Crystal record: TaNb2CO2 (Cm)

This crystal was modelled from TaNb2CN2 (Cm; itself made from NbN by substitution) by replacing N by O.

Method
The geometry is from PBE (VASP, 520 eV cutoff) under symmetry constraints. Values from the machine-learned potential SevenNet-l3i5 follow a separate relaxation.

Computing times, on virtual CPUs of a shared server
Method | k-points | Work | Runs | Total CPU time
PBE (VASP) | 15×15×7 | 4 cells of 6 atoms, relaxed | 20 | 2.7 h
r2SCAN (VASP) | 15×15×7 | 4 cells of 6 atoms, relaxed | 16 | 5.5 h
SevenNet-l3i5 | n/a | 4 cells of 6 atoms, relaxed, some with phonons and elastic constants | 247 | 6.2 min
This crystal was computed as one of a series. A total includes any relaxation, mostly from another method's geometry, and further runs for band edges, spin states, other properties or references, whose cells and meshes can differ.

The formation energy's elemental references include diamond-cubic C. The density of states is a broadened average over interpolated bands, and can be 20% or more from the value at the Fermi level itself.

Structure
The crystal is monoclinic (Cm). Its primitive cell in fractional coordinates:
a, b, c = 4.202, 4.202, 5.946 Å; α, β, γ = 99.39°, 99.39°, 41.37°
C 0.8887 0.8887 0.2222
O 0.2211 0.2211 0.5697
O 0.5568 0.5568 0.8763
Nb 0.6067 0.6067 0.2742
Nb 0.2832 0.2832 0.9562
Ta 0.9435 0.9435 0.6014

Properties
Formation energy (eV/atom): PBE gives −1.210, SevenNet-l3i5 gives −1.101
Volume per atom (Å³): PBE gives 11.39, SevenNet-l3i5 gives 11.02
Bulk modulus (GPa): SevenNet-l3i5 gives 197
Density of states at E_F (states/eV per atom): PBE gives 0.51

It has no band gap in PBE, and the states at the Fermi level are mainly Nb d and Ta d.

Stability
At 0 K, SevenNet-l3i5 finds no imaginary vibration in a supercell of 48 atoms.